Computed properties of CaBiF6 (P-3)

CaBiF6 was derived from CaBiF6 (R-3) by rearranging the Ca and Bi atoms into a pattern of space group P-3.

GPAW relaxed the cell in PBEsol, with GPAW's PBE PAW data sets, plane waves to 600 eV, Gaussian smearing of 0.1 eV.

Computing times, on virtual CPUs of a shared Intel Xeon server
Method | k-points | One run
PBEsol (GPAW) | 6×6×2 | 13 min on 8 CPUs
r2SCAN (VASP) | 6×6×2 | not given
One run is the wall time to compute the 24-atom cell from scratch, at fixed geometry with those k-points, plus any analysis of its bands, orbitals and charges, which differs between methods.

The density of states is a broadened average over interpolated bands, and can be 20% or more from the value at the Fermi level itself.

Method | Formation energy (eV/atom) | Volume per atom (Å³) | Density of states within 0.4 eV of E_F (states/eV per atom)
PBEsol | −2.604 | 21.65 | 0.84

It has no band gap in PBEsol, and the states at the Fermi level are mainly F p.

The machine-learned potential SevenNet-l3i5 relaxes the crystal into a higher symmetry, or very nearly so. In PBEsol another ordering, of space group R-3, lies 115 meV/atom lower.

data_CaBiF6
_symmetry_space_group_name_H-M 'P-3'
_symmetry_Int_Tables_number 147
_cell_length_a 6.216
_cell_length_b 6.216
_cell_length_c 15.531
_cell_angle_alpha 90
_cell_angle_beta 90
_cell_angle_gamma 120
loop_
_atom_site_label
_atom_site_fract_x
_atom_site_fract_y
_atom_site_fract_z
F1 0.5198 0.0041 0.2427
F2 0.3282 0.1533 0.0803
F3 0.1288 0.3247 0.4118
Ca1 0.3333 0.6667 0.3415
Bi1 0 0 0
Bi2 0.6667 0.3333 0.1737
Ca2 0 0 0.5